Relaxed structures from a DFT study of P on N's site in InN (P63mc); neutral

They can include metastable forms, forms that only their symmetry keeps from distorting, and reference structures, such as a clean host or a free molecule. Many lattices were held, and may come from another functional.

A supercell with the defect (36 In, 35 N and 1 P atoms), relaxed in r2SCAN:
72
Lattice="10.6553 0 0 5.3277 9.2278 0 0 0 11.4581" pbc="T T T"
In 5.331 5.13 0.004
P 10.652 2.047 2.121
N 3.594 2.05 2.151
N 7.054 2.05 2.151
N 5.324 5.123 2.17
N 8.851 5.162 2.151
N 12.453 5.162 2.151
N 7.121 8.158 2.151
N 10.652 8.199 2.165
N 14.183 8.158 2.151
In 3.545 4.096 2.843
In 7.103 4.096 2.843
In 5.324 7.178 2.843
In 5.324 1.018 2.854
In 8.879 7.176 2.854
In 12.424 7.176 2.854
In 1.962 0.912 2.951
In 8.685 0.912 2.951
In 10.652 4.317 2.951
N 5.331 1.022 5.024
N 3.558 4.106 5.016
N 7.104 4.106 5.016
N 5.331 7.176 5.016
N 8.888 7.183 5.024
N 12.429 7.183 5.024
N 1.818 1.006 5.105
N 8.844 1.006 5.105
N 10.659 4.148 5.105
In 3.584 2.072 5.738
In 7.079 2.072 5.738
In 10.659 2.054 5.67
In 5.331 5.13 5.715
In 8.854 5.146 5.738
In 12.464 5.146 5.738
In 7.107 8.172 5.738
In 10.659 8.206 5.727
In 14.211 8.172 5.738
N 10.652 2.047 7.862
N 3.573 2.064 7.893
N 7.075 2.064 7.893
N 5.324 5.123 7.891
N 8.849 5.137 7.893
N 12.454 5.137 7.893
N 7.098 8.17 7.893
N 10.652 8.199 7.897
N 14.205 8.17 7.893
In 1.795 1.009 8.496
In 8.852 1.009 8.496
In 10.651 4.125 8.496
In 5.324 1.018 8.601
In 3.555 4.102 8.601
In 7.092 4.102 8.601
In 5.324 7.165 8.601
In 8.879 7.176 8.601
In 12.424 7.176 8.601
N 1.82 1.005 10.653
N 8.842 1.005 10.653
N 10.659 4.151 10.653
N 5.331 1.027 10.764
N 3.554 4.103 10.771
N 7.108 4.103 10.771
N 5.331 7.181 10.771
N 8.884 7.181 10.764
N 12.434 7.181 10.764
In 10.659 2.054 11.136
In 3.545 2.046 11.438
In 7.118 2.046 11.438
In 8.896 5.125 11.438
In 12.422 5.125 11.438
In 7.109 8.22 11.438
In 14.209 8.22 11.438
In 10.659 8.206 11.45

A supercell with the defect (96 In, 95 N and 1 P atoms), relaxed in r2SCAN:
192
Lattice="14.2071 0 0 7.1036 12.3037 0 0 0 17.1871" pbc="T T T"
P 14.206 2.048 2.135
N 7.103 2.063 2.148
N 10.644 8.195 2.148
N 17.769 8.195 2.148
N 3.625 2.047 2.156
N 10.581 2.048 2.156
N 5.324 5.124 2.164
N 8.882 5.124 2.164
N 12.396 5.189 2.156
N 16.017 5.19 2.156
N 7.103 8.206 2.164
N 14.206 8.206 2.162
N 8.916 11.216 2.156
N 19.495 11.215 2.156
N 12.435 11.275 2.162
N 15.977 11.275 2.162
In 7.103 4.105 2.847
In 5.331 7.174 2.847
In 8.875 7.174 2.847
In 1.983 0.905 2.947
In 12.221 0.904 2.947
In 5.371 1.019 2.859
In 8.834 1.019 2.858
In 3.544 4.096 2.853
In 10.661 4.096 2.854
In 14.207 4.34 2.946
In 12.413 7.216 2.858
In 16 7.217 2.858
In 10.68 10.217 2.858
In 17.731 10.216 2.858
In 7.102 10.261 2.854
In 14.206 10.252 2.853
N 5.336 1.024 5.032
N 8.873 1.024 5.032
N 3.552 4.101 5.03
N 7.105 4.1 5.022
N 10.657 4.101 5.031
N 5.327 7.179 5.022
N 8.882 7.179 5.022
N 12.431 7.185 5.032
N 15.986 7.185 5.032
N 10.662 10.249 5.032
N 17.755 10.249 5.032
N 7.105 10.255 5.031
N 14.208 10.254 5.027
N 1.818 1.002 5.1
N 12.392 1.003 5.1
N 14.208 4.148 5.099
In 7.105 2.055 5.727
In 14.208 2.051 5.671
In 5.333 5.13 5.712
In 8.876 5.13 5.712
In 7.105 8.199 5.712
In 10.653 8.201 5.727
In 14.208 8.206 5.723
In 17.763 8.201 5.727
In 12.435 11.278 5.723
In 15.982 11.278 5.723
In 3.579 2.061 5.753
In 10.631 2.061 5.753
In 12.411 5.144 5.752
In 16.006 5.144 5.752
In 8.885 11.252 5.753
In 19.532 11.252 5.753
N 14.206 2.05 7.861
N 3.561 2.054 7.917
N 7.103 2.053 7.896
N 10.645 2.054 7.916
N 5.332 5.129 7.885
N 8.873 5.129 7.885
N 12.422 5.132 7.916
N 15.99 5.132 7.916
N 7.103 8.196 7.885
N 10.652 8.2 7.896
N 14.206 8.204 7.893
N 17.761 8.2 7.896
N 8.88 11.267 7.917
N 12.432 11.277 7.894
N 15.98 11.277 7.893
N 19.533 11.267 7.917
In 1.771 1.027 8.568
In 5.334 1.02 8.59
In 8.871 1.02 8.59
In 12.435 1.027 8.568
In 3.563 4.107 8.589
In 7.103 4.103 8.586
In 10.642 4.107 8.589
In 14.206 4.095 8.568
In 5.329 7.175 8.586
In 8.876 7.175 8.586
In 12.431 7.185 8.59
In 15.982 7.185 8.59
In 7.103 10.238 8.589
In 10.662 10.248 8.59
In 17.75 10.248 8.59
In 14.206 10.252 8.588
N 1.778 1.025 10.746
N 12.431 1.025 10.746
N 14.208 4.104 10.746
N 5.337 1.021 10.757
N 8.872 1.021 10.757
N 3.562 4.108 10.753
N 7.104 4.103 10.758
N 10.647 4.108 10.753
N 5.33 7.177 10.758
N 8.879 7.177 10.758
N 12.432 7.187 10.757
N 15.984 7.187 10.757
N 7.105 10.243 10.753
N 10.664 10.25 10.757
N 17.752 10.25 10.757
N 14.208 10.254 10.758
In 3.56 2.055 11.423
In 10.648 2.055 11.422
In 14.208 2.052 11.431
In 12.425 5.133 11.422
In 15.991 5.133 11.422
In 8.881 11.271 11.423
In 19.535 11.271 11.423
In 7.104 2.054 11.452
In 5.332 5.13 11.455
In 8.877 5.13 11.455
In 7.104 8.199 11.455
In 10.654 8.202 11.452
In 14.208 8.206 11.452
In 17.762 8.202 11.452
In 12.435 11.278 11.452
In 15.982 11.278 11.452
N 14.206 2.05 13.612
N 3.57 2.06 13.589
N 7.103 2.053 13.622
N 10.635 2.06 13.589
N 5.328 5.126 13.626
N 8.877 5.127 13.626
N 12.411 5.138 13.589
N 16 5.138 13.589
N 7.103 8.2 13.626
N 10.652 8.2 13.622
N 14.206 8.203 13.622
N 17.76 8.2 13.622
N 8.88 11.256 13.59
N 12.431 11.277 13.622
N 15.981 11.277 13.622
N 19.532 11.256 13.589
In 1.804 1.007 14.232
In 12.4 1.007 14.232
In 14.206 4.135 14.231
In 5.328 1.025 14.308
In 8.876 1.025 14.308
In 3.549 4.1 14.307
In 7.103 4.102 14.316
In 10.656 4.099 14.307
In 5.328 7.176 14.316
In 8.877 7.176 14.316
In 12.429 7.178 14.308
In 15.983 7.178 14.308
In 7.102 10.254 14.307
In 10.655 10.251 14.308
In 14.206 10.252 14.315
In 17.757 10.251 14.308
N 1.819 1.002 16.389
N 12.39 1.002 16.388
N 14.208 4.152 16.388
N 5.33 1.025 16.479
N 8.879 1.025 16.479
N 3.546 4.098 16.484
N 7.104 4.105 16.488
N 10.663 4.098 16.484
N 5.331 7.177 16.488
N 8.878 7.177 16.488
N 12.432 7.179 16.479
N 15.984 7.18 16.479
N 7.104 10.262 16.484
N 10.657 10.254 16.479
N 14.208 10.254 16.487
N 17.759 10.254 16.479
In 14.208 2.052 16.872
In 3.547 2.044 17.169
In 10.662 2.044 17.169
In 7.104 2.052 17.165
In 5.324 5.125 17.178
In 8.885 5.125 17.178
In 12.442 5.126 17.169
In 15.974 5.127 17.169
In 7.104 8.209 17.178
In 10.656 8.203 17.165
In 14.208 8.202 17.172
In 17.76 8.204 17.165
In 8.884 11.289 17.169
In 12.431 11.28 17.172
In 15.985 11.28 17.172
In 19.532 11.289 17.169

A supercell with the defect (36 In, 35 N and 1 P atoms), relaxed in HSE06 with r2SCAN's correction to the forces for the k-mesh:
72
Lattice="10.6243 0 0 5.3121 9.2009 0 0 0 11.4247" pbc="T T T"
In 5.315 5.115 0.004
N 3.584 2.044 2.146
N 7.034 2.044 2.146
P 10.621 2.041 2.112
N 8.826 5.147 2.146
N 12.417 5.147 2.146
N 7.101 8.135 2.146
N 14.141 8.135 2.146
N 5.309 5.109 2.164
N 10.621 8.175 2.159
In 5.308 1.015 2.845
In 3.534 4.084 2.836
In 7.083 4.084 2.835
In 5.308 7.157 2.835
In 8.853 7.155 2.845
In 12.388 7.155 2.845
In 1.957 0.91 2.942
In 8.66 0.91 2.942
In 10.621 4.305 2.942
N 5.316 1.019 5.01
N 3.548 4.094 5.003
N 7.084 4.094 5.003
N 5.316 7.156 5.003
N 8.862 7.162 5.01
N 12.393 7.162 5.01
N 1.813 1.003 5.088
N 8.819 1.003 5.088
N 10.628 4.136 5.088
In 10.628 2.048 5.652
In 3.573 2.065 5.721
In 7.059 2.065 5.721
In 5.316 5.115 5.699
In 8.829 5.131 5.721
In 12.427 5.131 5.721
In 7.086 8.149 5.721
In 14.17 8.149 5.721
In 10.628 8.182 5.71
N 10.621 2.042 7.84
N 3.562 2.057 7.87
N 7.055 2.057 7.87
N 5.309 5.108 7.868
N 8.825 5.122 7.87
N 12.417 5.122 7.87
N 7.078 8.147 7.869
N 14.164 8.147 7.869
N 10.621 8.176 7.874
In 1.79 1.006 8.472
In 8.826 1.006 8.473
In 10.62 4.113 8.473
In 5.309 1.016 8.575
In 3.544 4.09 8.575
In 7.072 4.09 8.575
In 5.308 7.145 8.575
In 8.853 7.155 8.575
In 12.388 7.155 8.575
N 1.815 1.002 10.623
N 8.817 1.002 10.623
N 10.628 4.138 10.623
N 5.316 1.024 10.733
N 3.543 4.091 10.739
N 7.087 4.091 10.739
N 5.315 7.16 10.739
N 8.858 7.16 10.733
N 12.397 7.16 10.733
In 10.628 2.048 11.1
In 3.534 2.04 11.405
In 7.097 2.04 11.405
In 8.87 5.11 11.405
In 12.386 5.11 11.405
In 7.088 8.195 11.405
In 10.628 8.182 11.416
In 14.167 8.195 11.405

A supercell with the defect (36 In, 35 N and 1 P atoms), relaxed in PBEsol with r2SCAN's correction to the forces for the k-mesh:
72
Lattice="10.6145 0 0 5.3072 9.1924 0 0 0 11.4318" pbc="T T T"
In 5.311 5.11 0.007
N 3.58 2.042 2.144
N 7.028 2.043 2.145
P 10.612 2.039 2.11
N 8.816 5.141 2.144
N 12.406 5.141 2.145
N 7.092 8.126 2.144
N 14.13 8.127 2.144
N 5.304 5.103 2.165
N 10.611 8.168 2.159
In 5.304 1.014 2.848
In 3.531 4.08 2.839
In 7.076 4.08 2.839
In 8.845 7.148 2.849
In 12.376 7.149 2.849
In 5.303 7.151 2.839
In 1.956 0.908 2.947
In 8.652 0.909 2.946
In 10.611 4.302 2.947
N 5.311 1.018 5.011
N 3.545 4.09 5.003
N 7.077 4.09 5.003
N 5.311 7.149 5.004
N 8.855 7.156 5.011
N 12.382 7.156 5.011
N 1.812 1.002 5.092
N 8.811 1.002 5.092
N 10.618 4.133 5.092
In 10.619 2.046 5.653
In 3.571 2.064 5.726
In 7.051 2.064 5.726
In 5.311 5.11 5.704
In 8.819 5.127 5.726
In 12.417 5.127 5.726
In 7.079 8.14 5.726
In 14.157 8.141 5.726
In 10.618 8.175 5.716
N 10.611 2.039 7.839
N 3.56 2.056 7.874
N 7.047 2.056 7.873
N 5.303 5.103 7.872
N 8.814 5.117 7.873
N 12.407 5.117 7.873
N 7.071 8.137 7.874
N 14.15 8.137 7.874
N 10.611 8.168 7.878
In 1.788 1.005 8.476
In 8.818 1.005 8.476
In 10.61 4.109 8.475
In 5.303 1.014 8.584
In 3.541 4.086 8.584
In 7.064 4.087 8.584
In 5.303 7.137 8.584
In 8.845 7.149 8.583
In 12.376 7.148 8.584
N 1.814 1 10.626
N 8.808 1.001 10.626
N 10.618 4.137 10.625
N 5.311 1.023 10.74
N 3.541 4.087 10.746
N 7.081 4.088 10.745
N 5.311 7.153 10.745
N 8.85 7.153 10.74
N 12.387 7.153 10.74
In 10.618 2.047 11.105
In 3.53 2.038 11.414
In 7.092 2.038 11.414
In 8.862 5.104 11.413
In 12.374 5.105 11.414
In 7.081 8.189 11.414
In 10.618 8.175 11.426
In 14.155 8.189 11.414
